Relaxed structures: ScZrCo4

In ScZrCo4, every Zr atom was replaced by Ti or Hf. Each began in the structure of ScZrCo4, and the atoms and the lattice relaxed within its symmetry.

ScTiCo4 (F-43m), held on the lattice of ScZrCo4, spin-polarized, relaxed in PBEsol (VASP):
{"group": "F-43m", "cell": {"a": 6.766}, "sites": [["Co", "16e", 0.125, 0.125, 0.375], ["Sc", "4d", 0.25, 0.25, 0.75], ["Ti", "4a", 0, 0, 0]]}
